Relaxed structures: HfNi6Ge6

Biaxial strain was applied to HfNi6Ge6 in the (0001) plane. Positive strain is tensile. The atoms and the rest of the lattice relaxed, so that the only stress is the imposed one.

HfNi6Ge6 (P6/mmm), relaxed in GAM (VASP):
{"group": "P6/mmm", "cell": {"a": 4.978, "c": 7.955}, "sites": [["Ge", "2c", "1/3", "2/3", 0], ["Ge", "2d", "1/3", "2/3", 0.5], ["Ge", "2e", 0, 0, 0.3444], ["Hf", "1a", 0, 0, 0], ["Ni", "6i", 0, 0.5, 0.245]]}

HfNi6Ge6 (P6/mmm), relaxed in r2SCAN+SOC (our DFT code):
{"group": "P6/mmm", "cell": {"a": 5.068, "c": 7.721}, "sites": [["Ge", "2c", "1/3", "2/3", 0], ["Ge", "2d", "1/3", "2/3", 0.5], ["Ge", "2e", 0, 0, 0.3398], ["Hf", "1a", 0, 0, 0], ["Ni", "6i", 0, 0.5, 0.2496]]}

HfNi6Ge6 (P6/mmm), relaxed in HSE06 (our DFT code):
{"group": "P6/mmm", "cell": {"a": 5.079, "c": 7.681}, "sites": [["Ge", "2c", "1/3", "2/3", 0], ["Ge", "2d", "1/3", "2/3", 0.5], ["Ge", "2e", 0, 0, 0.3404], ["Hf", "1a", 0, 0, 0], ["Ni", "6i", 0, 0.5, 0.2484]]}

HfNi6Ge6 (P6/mmm), -1.5% biaxial strain in the (0001) plane, relaxed in r2SCAN (our DFT code):
{"group": "P6/mmm", "cell": {"a": 4.992, "c": 7.784}, "sites": [["Ge", "2c", "1/3", "2/3", 0], ["Ge", "2d", "1/3", "2/3", 0.5], ["Ge", "2e", 0, 0, 0.34], ["Hf", "1a", 0, 0, 0], ["Ni", "6i", 0, 0.5, 0.2498]]}

HfNi6Ge6 (P6/mmm), -1.5% biaxial strain in the (0001) plane, relaxed in PBEsol (VASP):
{"group": "P6/mmm", "cell": {"a": 4.961, "c": 7.797}, "sites": [["Ge", "2c", "1/3", "2/3", 0], ["Ge", "2d", "1/3", "2/3", 0.5], ["Ge", "2e", 0, 0, 0.34], ["Hf", "1a", 0, 0, 0], ["Ni", "6i", 0, 0.5, 0.2491]]}

HfNi6Ge6 (P6/mmm), -1.5% biaxial strain in the (0001) plane, relaxed in GAM (VASP):
{"group": "P6/mmm", "cell": {"a": 4.903, "c": 7.997}, "sites": [["Ge", "2c", "1/3", "2/3", 0], ["Ge", "2d", "1/3", "2/3", 0.5], ["Ge", "2e", 0, 0, 0.3445], ["Hf", "1a", 0, 0, 0], ["Ni", "6i", 0, 0.5, 0.245]]}

HfNi6Ge6 (P6/mmm), -1.5% biaxial strain in the (0001) plane, relaxed in r2SCAN+SOC (our DFT code):
{"group": "P6/mmm", "cell": {"a": 4.992, "c": 7.784}, "sites": [["Ge", "2c", "1/3", "2/3", 0], ["Ge", "2d", "1/3", "2/3", 0.5], ["Ge", "2e", 0, 0, 0.3399], ["Hf", "1a", 0, 0, 0], ["Ni", "6i", 0, 0.5, 0.2498]]}

HfNi6Ge6 (P6/mmm), -1.5% biaxial strain in the (0001) plane, relaxed in HSE06 (our DFT code):
{"group": "P6/mmm", "cell": {"a": 5.002, "c": 7.741}, "sites": [["Ge", "2c", "1/3", "2/3", 0], ["Ge", "2d", "1/3", "2/3", 0.5], ["Ge", "2e", 0, 0, 0.3406], ["Hf", "1a", 0, 0, 0], ["Ni", "6i", 0, 0.5, 0.2487]]}

HfNi6Ge6 (P6/mmm), -0.75% biaxial strain in the (0001) plane, relaxed in r2SCAN (our DFT code):
{"group": "P6/mmm", "cell": {"a": 5.03, "c": 7.752}, "sites": [["Ge", "2c", "1/3", "2/3", 0], ["Ge", "2d", "1/3", "2/3", 0.5], ["Ge", "2e", 0, 0, 0.3399], ["Hf", "1a", 0, 0, 0], ["Ni", "6i", 0, 0.5, 0.2497]]}

HfNi6Ge6 (P6/mmm), -0.75% biaxial strain in the (0001) plane, relaxed in PBEsol (VASP):
{"group": "P6/mmm", "cell": {"a": 4.999, "c": 7.764}, "sites": [["Ge", "2c", "1/3", "2/3", 0], ["Ge", "2d", "1/3", "2/3", 0.5], ["Ge", "2e", 0, 0, 0.3399], ["Hf", "1a", 0, 0, 0], ["Ni", "6i", 0, 0.5, 0.249]]}

HfNi6Ge6 (P6/mmm), -0.75% biaxial strain in the (0001) plane, relaxed in GAM (VASP):
{"group": "P6/mmm", "cell": {"a": 4.941, "c": 7.976}, "sites": [["Ge", "2c", "1/3", "2/3", 0], ["Ge", "2d", "1/3", "2/3", 0.5], ["Ge", "2e", 0, 0, 0.3445], ["Hf", "1a", 0, 0, 0], ["Ni", "6i", 0, 0.5, 0.245]]}

HfNi6Ge6 (P6/mmm), -0.75% biaxial strain in the (0001) plane, relaxed in r2SCAN+SOC (our DFT code):
{"group": "P6/mmm", "cell": {"a": 5.03, "c": 7.752}, "sites": [["Ge", "2c", "1/3", "2/3", 0], ["Ge", "2d", "1/3", "2/3", 0.5], ["Ge", "2e", 0, 0, 0.3398], ["Hf", "1a", 0, 0, 0], ["Ni", "6i", 0, 0.5, 0.2497]]}

HfNi6Ge6 (P6/mmm), -0.75% biaxial strain in the (0001) plane, relaxed in HSE06 (our DFT code):
{"group": "P6/mmm", "cell": {"a": 5.04, "c": 7.711}, "sites": [["Ge", "2c", "1/3", "2/3", 0], ["Ge", "2d", "1/3", "2/3", 0.5], ["Ge", "2e", 0, 0, 0.3405], ["Hf", "1a", 0, 0, 0], ["Ni", "6i", 0, 0.5, 0.2485]]}

HfNi6Ge6 (P6/mmm), +0.75% biaxial strain in the (0001) plane, relaxed in r2SCAN (our DFT code):
{"group": "P6/mmm", "cell": {"a": 5.106, "c": 7.691}, "sites": [["Ge", "2c", "1/3", "2/3", 0], ["Ge", "2d", "1/3", "2/3", 0.5], ["Ge", "2e", 0, 0, 0.3398], ["Hf", "1a", 0, 0, 0], ["Ni", "6i", 0, 0.5, 0.2494]]}

HfNi6Ge6 (P6/mmm), +0.75% biaxial strain in the (0001) plane, relaxed in PBEsol (VASP):
{"group": "P6/mmm", "cell": {"a": 5.074, "c": 7.701}, "sites": [["Ge", "2c", "1/3", "2/3", 0], ["Ge", "2d", "1/3", "2/3", 0.5], ["Ge", "2e", 0, 0, 0.3398], ["Hf", "1a", 0, 0, 0], ["Ni", "6i", 0, 0.5, 0.2488]]}

HfNi6Ge6 (P6/mmm), +0.75% biaxial strain in the (0001) plane, relaxed in GAM (VASP):
{"group": "P6/mmm", "cell": {"a": 5.015, "c": 7.933}, "sites": [["Ge", "2c", "1/3", "2/3", 0], ["Ge", "2d", "1/3", "2/3", 0.5], ["Ge", "2e", 0, 0, 0.3443], ["Hf", "1a", 0, 0, 0], ["Ni", "6i", 0, 0.5, 0.245]]}

HfNi6Ge6 (P6/mmm), +0.75% biaxial strain in the (0001) plane, relaxed in r2SCAN+SOC (our DFT code):
{"group": "P6/mmm", "cell": {"a": 5.106, "c": 7.691}, "sites": [["Ge", "2c", "1/3", "2/3", 0], ["Ge", "2d", "1/3", "2/3", 0.5], ["Ge", "2e", 0, 0, 0.3397], ["Hf", "1a", 0, 0, 0], ["Ni", "6i", 0, 0.5, 0.2494]]}

HfNi6Ge6 (P6/mmm), +0.75% biaxial strain in the (0001) plane, relaxed in HSE06 (our DFT code):
{"group": "P6/mmm", "cell": {"a": 5.116, "c": 7.654}, "sites": [["Ge", "2c", "1/3", "2/3", 0], ["Ge", "2d", "1/3", "2/3", 0.5], ["Ge", "2e", 0, 0, 0.3404], ["Hf", "1a", 0, 0, 0], ["Ni", "6i", 0, 0.5, 0.2482]]}

HfNi6Ge6 (P6/mmm), +1.5% biaxial strain in the (0001) plane, relaxed in r2SCAN (our DFT code):
{"group": "P6/mmm", "cell": {"a": 5.144, "c": 7.663}, "sites": [["Ge", "2c", "1/3", "2/3", 0], ["Ge", "2d", "1/3", "2/3", 0.5], ["Ge", "2e", 0, 0, 0.3397], ["Hf", "1a", 0, 0, 0], ["Ni", "6i", 0, 0.5, 0.2493]]}

HfNi6Ge6 (P6/mmm), +1.5% biaxial strain in the (0001) plane, relaxed in PBEsol (VASP):
{"group": "P6/mmm", "cell": {"a": 5.112, "c": 7.672}, "sites": [["Ge", "2c", "1/3", "2/3", 0], ["Ge", "2d", "1/3", "2/3", 0.5], ["Ge", "2e", 0, 0, 0.3397], ["Hf", "1a", 0, 0, 0], ["Ni", "6i", 0, 0.5, 0.2486]]}

HfNi6Ge6 (P6/mmm), +1.5% biaxial strain in the (0001) plane, relaxed in GAM (VASP):
{"group": "P6/mmm", "cell": {"a": 5.053, "c": 7.912}, "sites": [["Ge", "2c", "1/3", "2/3", 0], ["Ge", "2d", "1/3", "2/3", 0.5], ["Ge", "2e", 0, 0, 0.3442], ["Hf", "1a", 0, 0, 0], ["Ni", "6i", 0, 0.5, 0.2451]]}

HfNi6Ge6 (P6/mmm), +1.5% biaxial strain in the (0001) plane, relaxed in r2SCAN+SOC (our DFT code):
{"group": "P6/mmm", "cell": {"a": 5.144, "c": 7.662}, "sites": [["Ge", "2c", "1/3", "2/3", 0], ["Ge", "2d", "1/3", "2/3", 0.5], ["Ge", "2e", 0, 0, 0.3396], ["Hf", "1a", 0, 0, 0], ["Ni", "6i", 0, 0.5, 0.2493]]}

HfNi6Ge6 (P6/mmm), +1.5% biaxial strain in the (0001) plane, relaxed in HSE06 (our DFT code):
{"group": "P6/mmm", "cell": {"a": 5.155, "c": 7.629}, "sites": [["Ge", "2c", "1/3", "2/3", 0], ["Ge", "2d", "1/3", "2/3", 0.5], ["Ge", "2e", 0, 0, 0.3403], ["Hf", "1a", 0, 0, 0], ["Ni", "6i", 0, 0.5, 0.2481]]}

HfNi6Ge6 (P6/mmm), +1.5% biaxial strain in the (0001) plane, other dimensions held, relaxed in r2SCAN (our DFT code):
{"group": "P6/mmm", "cell": {"a": 5.144, "c": 7.721}, "sites": [["Ge", "2c", "1/3", "2/3", 0], ["Ge", "2d", "1/3", "2/3", 0.5], ["Ge", "2e", 0, 0, 0.3395], ["Hf", "1a", 0, 0, 0], ["Ni", "6i", 0, 0.5, 0.2494]]}

HfNi6Ge6 (P6/mmm), +1.5% biaxial strain in the (0001) plane, other dimensions held, relaxed in PBEsol (VASP):
{"group": "P6/mmm", "cell": {"a": 5.112, "c": 7.733}, "sites": [["Ge", "2c", "1/3", "2/3", 0], ["Ge", "2d", "1/3", "2/3", 0.5], ["Ge", "2e", 0, 0, 0.3395], ["Hf", "1a", 0, 0, 0], ["Ni", "6i", 0, 0.5, 0.2487]]}

HfNi6Ge6 (P6/mmm), +1.5% biaxial strain in the (0001) plane, other dimensions held, relaxed in GAM (VASP):
{"group": "P6/mmm", "cell": {"a": 5.053, "c": 7.956}, "sites": [["Ge", "2c", "1/3", "2/3", 0], ["Ge", "2d", "1/3", "2/3", 0.5], ["Ge", "2e", 0, 0, 0.3442], ["Hf", "1a", 0, 0, 0], ["Ni", "6i", 0, 0.5, 0.2449]]}

HfNi6Ge6 (P6/mmm), +1.5% biaxial strain in the (0001) plane, other dimensions held, relaxed in r2SCAN+SOC (our DFT code):
{"group": "P6/mmm", "cell": {"a": 5.144, "c": 7.721}, "sites": [["Ge", "2c", "1/3", "2/3", 0], ["Ge", "2d", "1/3", "2/3", 0.5], ["Ge", "2e", 0, 0, 0.3395], ["Hf", "1a", 0, 0, 0], ["Ni", "6i", 0, 0.5, 0.2494]]}

HfNi6Ge6 (P6/mmm), +1.5% biaxial strain in the (0001) plane, other dimensions held, relaxed in HSE06 (our DFT code):
{"group": "P6/mmm", "cell": {"a": 5.155, "c": 7.682}, "sites": [["Ge", "2c", "1/3", "2/3", 0], ["Ge", "2d", "1/3", "2/3", 0.5], ["Ge", "2e", 0, 0, 0.3402], ["Hf", "1a", 0, 0, 0], ["Ni", "6i", 0, 0.5, 0.2481]]}
